Relaxed structures: CdMg3O4

In CdMg3O4, one Mg atom in 12 (site 2 of 2) was replaced by Al, Cu or Ga. All runs used one cell of 32 atoms, in which the atoms and the lattice relaxed.

CdMg3O4 (P-4m2), relaxed in r2SCAN (VASP):
{"group": "P-4m2", "cell": {"a": 3.301, "c": 9.442}, "sites": [["Cd", "1c", 0.5, 0.5, 0.5], ["Mg", "1b", 0.5, 0.5, 0], ["Mg", "2e", 0, 0, 0.2326], ["O", "2g", 0, 0.5, 0.1161], ["O", "2g", 0, 0.5, 0.6534]]}

Al substituting for Mg (site 2 of 2) in CdMg3O4 (P-4m2), 1 in 12, relaxed in r2SCAN (VASP):
{"group": "I-4m2", "cell": {"a": 6.618, "c": 18.717}, "sites": [["Al", "2a", 0, 0, 0], ["Cd", "2c", 0, 0.5, 0.25], ["Cd", "2d", 0, 0.5, 0.75], ["Cd", "4e", 0, 0, 0.2538], ["Mg", "2b", 0, 0, 0.5], ["Mg", "4f", 0, 0.5, 0.5006], ["Mg", "16j", 0.2454, 0.2522, 0.1161], ["O", "8i", 0, 0.2283, 0.9478], ["O", "8i", 0, 0.2463, 0.1729], ["O", "8i", 0, 0.2528, 0.444], ["O", "8i", 0, 0.2567, 0.6678]]}

Al substituting for Mg (site 2 of 2) in CdMg3O4 (P-4m2), 1 in 12, relaxed in PBEsol (VASP):
{"group": "I-4m2", "cell": {"a": 6.648, "c": 18.604}, "sites": [["Al", "2a", 0, 0, 0], ["Cd", "2c", 0, 0.5, 0.25], ["Cd", "2d", 0, 0.5, 0.75], ["Cd", "4e", 0, 0, 0.2541], ["Mg", "2b", 0, 0, 0.5], ["Mg", "4f", 0, 0.5, 0.5008], ["Mg", "16j", 0.2451, 0.2523, 0.1167], ["O", "8i", 0, 0.2284, 0.9474], ["O", "8i", 0, 0.2459, 0.174], ["O", "8i", 0, 0.2529, 0.4437], ["O", "8i", 0, 0.2569, 0.6685]]}

Cu substituting for Mg (site 2 of 2) in CdMg3O4 (P-4m2), 1 in 12, spin-polarized, relaxed in r2SCAN (VASP):
{"group": "I-4m2", "cell": {"a": 6.69, "c": 18.337}, "sites": [["Cd", "2c", 0, 0.5, 0.25], ["Cd", "2d", 0, 0.5, 0.75], ["Cd", "4e", 0, 0, 0.2517], ["Cu", "2a", 0, 0, 0], ["Mg", "2b", 0, 0, 0.5], ["Mg", "4f", 0, 0.5, 0.0034], ["Mg", "16j", 0.248, 0.2492, 0.8853], ["O", "8i", 0, 0.2479, 0.1727], ["O", "8i", 0, 0.2482, 0.4413], ["O", "8i", 0, 0.2524, 0.6717], ["O", "8i", 0, 0.2554, 0.945]]}

Cu substituting for Mg (site 2 of 2) in CdMg3O4 (P-4m2), 1 in 12, spin-polarized, relaxed in PBEsol (VASP):
{"group": "I-4m2", "cell": {"a": 6.729, "c": 18.148}, "sites": [["Cd", "2c", 0, 0.5, 0.25], ["Cd", "2d", 0, 0.5, 0.75], ["Cd", "4e", 0, 0, 0.2523], ["Cu", "2a", 0, 0, 0], ["Mg", "2b", 0, 0, 0.5], ["Mg", "4f", 0, 0.5, 0.0037], ["Mg", "16j", 0.2476, 0.2484, 0.885], ["O", "8i", 0, 0.2474, 0.1736], ["O", "8i", 0, 0.2482, 0.441], ["O", "8i", 0, 0.2531, 0.6719], ["O", "8i", 0, 0.2547, 0.9454]]}

Ga substituting for Mg (site 2 of 2) in CdMg3O4 (P-4m2), 1 in 12, relaxed in r2SCAN (VASP):
{"group": "I-4m2", "cell": {"a": 6.628, "c": 18.826}, "sites": [["Cd", "2c", 0, 0.5, 0.25], ["Cd", "2d", 0, 0.5, 0.75], ["Cd", "4e", 0, 0, 0.252], ["Ga", "2a", 0, 0, 0], ["Mg", "2b", 0, 0, 0.5], ["Mg", "4f", 0, 0.5, 0.0008], ["Mg", "16j", 0.2465, 0.2524, 0.3829], ["O", "8i", 0, 0.2387, 0.9452], ["O", "8i", 0, 0.2478, 0.1724], ["O", "8i", 0, 0.2515, 0.4434], ["O", "8i", 0, 0.2541, 0.6697]]}

Ga substituting for Mg (site 2 of 2) in CdMg3O4 (P-4m2), 1 in 12, relaxed in PBEsol (VASP):
{"group": "I-4m2", "cell": {"a": 6.655, "c": 18.719}, "sites": [["Cd", "2c", 0, 0.5, 0.25], ["Cd", "2d", 0, 0.5, 0.75], ["Cd", "4e", 0, 0, 0.2523], ["Ga", "2a", 0, 0, 0], ["Mg", "2b", 0, 0, 0.5], ["Mg", "4f", 0, 0.5, 0.0007], ["Mg", "16j", 0.2466, 0.2528, 0.3824], ["O", "8i", 0, 0.2379, 0.945], ["O", "8i", 0, 0.2475, 0.1736], ["O", "8i", 0, 0.2516, 0.4431], ["O", "8i", 0, 0.2545, 0.6704]]}
